Relaxed structures: SrAg3Ga2

In SrAg3Ga2, every Ag atom was replaced by Cd or Au. Each began in the structure of SrAg3Ga2, and the atoms and the lattice relaxed within its symmetry.

SrAg3Ga2 (P6/mmm), relaxed in PBEsol (VASP):
{"group": "P6/mmm", "cell": {"a": 5.736, "c": 4.262}, "sites": [["Ag", "3g", 0, 0.5, 0.5], ["Ga", "2c", "1/3", "2/3", 0], ["Sr", "1a", 0, 0, 0]]}

SrAg3Ga2 (P6/mmm), relaxed in LDA (GPAW):
{"group": "P6/mmm", "cell": {"a": 5.665, "c": 4.19}, "sites": [["Ag", "3g", 0, 0.5, 0.5], ["Ga", "2c", "1/3", "2/3", 0], ["Sr", "1a", 0, 0, 0]]}

SrAg3Ga2 (P6/mmm), relaxed in rMS-RPBEl (VASP):
{"group": "P6/mmm", "cell": {"a": 5.815, "c": 4.303}, "sites": [["Ag", "3g", 0, 0.5, 0.5], ["Ga", "2c", "1/3", "2/3", 0], ["Sr", "1a", 0, 0, 0]]}

SrAg3Ga2 (P6/mmm), relaxed in MS2 (VASP):
{"group": "P6/mmm", "cell": {"a": 5.768, "c": 4.276}, "sites": [["Ag", "3g", 0, 0.5, 0.5], ["Ga", "2c", "1/3", "2/3", 0], ["Sr", "1a", 0, 0, 0]]}

SrAg3Ga2 (P6/mmm), relaxed in HSE06 (VASP):
{"group": "P6/mmm", "cell": {"a": 5.838, "c": 4.348}, "sites": [["Ag", "3g", 0, 0.5, 0.5], ["Ga", "2c", "1/3", "2/3", 0], ["Sr", "1a", 0, 0, 0]]}

SrAg3Ga2 (P6/mmm), relaxed in AM05 (SIESTA):
{"group": "P6/mmm", "cell": {"a": 5.728, "c": 4.303}, "sites": [["Ag", "3g", 0, 0.5, 0.5], ["Ga", "2c", "1/3", "2/3", 0], ["Sr", "1a", 0, 0, 0]]}

SrCd3Ga2 (P6/mmm), relaxed in PBEsol (VASP):
{"group": "P6/mmm", "cell": {"a": 5.975, "c": 4.471}, "sites": [["Cd", "3g", 0, 0.5, 0.5], ["Ga", "2c", "1/3", "2/3", 0], ["Sr", "1a", 0, 0, 0]]}

SrCd3Ga2 (P6/mmm), relaxed in LDA (GPAW):
{"group": "P6/mmm", "cell": {"a": 5.884, "c": 4.376}, "sites": [["Cd", "3g", 0, 0.5, 0.5], ["Ga", "2c", "1/3", "2/3", 0], ["Sr", "1a", 0, 0, 0]]}

SrCd3Ga2 (P6/mmm), relaxed in rMS-RPBEl (VASP):
{"group": "P6/mmm", "cell": {"a": 6.06, "c": 4.527}, "sites": [["Cd", "3g", 0, 0.5, 0.5], ["Ga", "2c", "1/3", "2/3", 0], ["Sr", "1a", 0, 0, 0]]}

SrCd3Ga2 (P6/mmm), relaxed in MS2 (VASP):
{"group": "P6/mmm", "cell": {"a": 5.997, "c": 4.495}, "sites": [["Cd", "3g", 0, 0.5, 0.5], ["Ga", "2c", "1/3", "2/3", 0], ["Sr", "1a", 0, 0, 0]]}

SrCd3Ga2 (P6/mmm), relaxed in AM05 (SIESTA):
{"group": "P6/mmm", "cell": {"a": 5.963, "c": 4.465}, "sites": [["Cd", "3g", 0, 0.5, 0.5], ["Ga", "2c", "1/3", "2/3", 0], ["Sr", "1a", 0, 0, 0]]}

SrAu3Ga2 (P6/mmm), relaxed in PBEsol (VASP):
{"group": "P6/mmm", "cell": {"a": 5.874, "c": 4.048}, "sites": [["Au", "3g", 0, 0.5, 0.5], ["Ga", "2c", "1/3", "2/3", 0], ["Sr", "1a", 0, 0, 0]]}

SrAu3Ga2 (P6/mmm), relaxed in LDA (GPAW):
{"group": "P6/mmm", "cell": {"a": 5.826, "c": 4.035}, "sites": [["Au", "3g", 0, 0.5, 0.5], ["Ga", "2c", "1/3", "2/3", 0], ["Sr", "1a", 0, 0, 0]]}

SrAu3Ga2 (P6/mmm), relaxed in rMS-RPBEl (VASP):
{"group": "P6/mmm", "cell": {"a": 5.946, "c": 4.035}, "sites": [["Au", "3g", 0, 0.5, 0.5], ["Ga", "2c", "1/3", "2/3", 0], ["Sr", "1a", 0, 0, 0]]}

SrAu3Ga2 (P6/mmm), relaxed in MS2 (VASP):
{"group": "P6/mmm", "cell": {"a": 5.894, "c": 4.0}, "sites": [["Au", "3g", 0, 0.5, 0.5], ["Ga", "2c", "1/3", "2/3", 0], ["Sr", "1a", 0, 0, 0]]}

SrAu3Ga2 (P6/mmm), relaxed in HSE06 (VASP):
{"group": "P6/mmm", "cell": {"a": 5.886, "c": 4.158}, "sites": [["Au", "3g", 0, 0.5, 0.5], ["Ga", "2c", "1/3", "2/3", 0], ["Sr", "1a", 0, 0, 0]]}

SrAu3Ga2 (P6/mmm), relaxed in AM05 (SIESTA):
{"group": "P6/mmm", "cell": {"a": 5.832, "c": 4.134}, "sites": [["Au", "3g", 0, 0.5, 0.5], ["Ga", "2c", "1/3", "2/3", 0], ["Sr", "1a", 0, 0, 0]]}

SrCd3Ga2 (P6/mmm), held on the lattice of SrAg3Ga2, relaxed in r2SCAN (VASP):
{"group": "P6/mmm", "cell": {"a": 5.791, "c": 4.307}, "sites": [["Cd", "3g", 0, 0.5, 0.5], ["Ga", "2c", "1/3", "2/3", 0], ["Sr", "1a", 0, 0, 0]]}

SrCd3Ga2 (P6/mmm), held on the lattice of SrAg3Ga2, relaxed in PBEsol (VASP):
{"group": "P6/mmm", "cell": {"a": 5.736, "c": 4.261}, "sites": [["Cd", "3g", 0, 0.5, 0.5], ["Ga", "2c", "1/3", "2/3", 0], ["Sr", "1a", 0, 0, 0]]}

SrCd3Ga2 (P6/mmm), held on the lattice of SrAg3Ga2, relaxed in LDA (GPAW):
{"group": "P6/mmm", "cell": {"a": 5.665, "c": 4.19}, "sites": [["Cd", "3g", 0, 0.5, 0.5], ["Ga", "2c", "1/3", "2/3", 0], ["Sr", "1a", 0, 0, 0]]}

SrCd3Ga2 (P6/mmm), held on the lattice of SrAg3Ga2, relaxed in rMS-RPBEl (VASP):
{"group": "P6/mmm", "cell": {"a": 5.815, "c": 4.303}, "sites": [["Cd", "3g", 0, 0.5, 0.5], ["Ga", "2c", "1/3", "2/3", 0], ["Sr", "1a", 0, 0, 0]]}

SrCd3Ga2 (P6/mmm), held on the lattice of SrAg3Ga2, relaxed in MS2 (VASP):
{"group": "P6/mmm", "cell": {"a": 5.768, "c": 4.276}, "sites": [["Cd", "3g", 0, 0.5, 0.5], ["Ga", "2c", "1/3", "2/3", 0], ["Sr", "1a", 0, 0, 0]]}

SrCd3Ga2 (P6/mmm), held on the lattice of SrAg3Ga2, relaxed in AM05 (SIESTA):
{"group": "P6/mmm", "cell": {"a": 5.727, "c": 4.303}, "sites": [["Cd", "3g", 0, 0.5, 0.5], ["Ga", "2c", "1/3", "2/3", 0], ["Sr", "1a", 0, 0, 0]]}
